Relaxed structures: GeBi2Te4

In GeBi2Te4, every Ge atom was replaced by Sn or Pb. Each began in the structure of GeBi2Te4, and the atoms and the lattice relaxed within its symmetry.

SnBi2Te4 (I-4m2), unstable to distortion according to a learned potential, relaxed in PBEsol (GPAW):
{"group": "I-4m2", "cell": {"a": 6.214, "c": 12.332}, "sites": [["Bi", "2b", 0, 0, 0.5], ["Bi", "2d", 0, 0.5, 0.75], ["Sn", "2a", 0, 0, 0], ["Te", "4e", 0, 0, 0.2491], ["Te", "4f", 0, 0.5, 0.0035]]}

PbBi2Te4 (I-4m2), unstable to distortion according to a learned potential, relaxed in PBEsol (GPAW):
{"group": "I-4m2", "cell": {"a": 6.263, "c": 12.496}, "sites": [["Bi", "2b", 0, 0, 0.5], ["Bi", "2d", 0, 0.5, 0.75], ["Pb", "2a", 0, 0, 0], ["Te", "4e", 0, 0, 0.2542], ["Te", "4f", 0, 0.5, 0.5001]]}

SnBi2Te4 (I-4m2), held on the lattice of GeBi2Te4, relaxed in PBEsol (GPAW):
{"group": "I-4m2", "cell": {"a": 6.126, "c": 12.027}, "sites": [["Bi", "2b", 0, 0, 0.5], ["Bi", "2d", 0, 0.5, 0.75], ["Sn", "2a", 0, 0, 0], ["Te", "4e", 0, 0, 0.2477], ["Te", "4f", 0, 0.5, 0.0102]]}
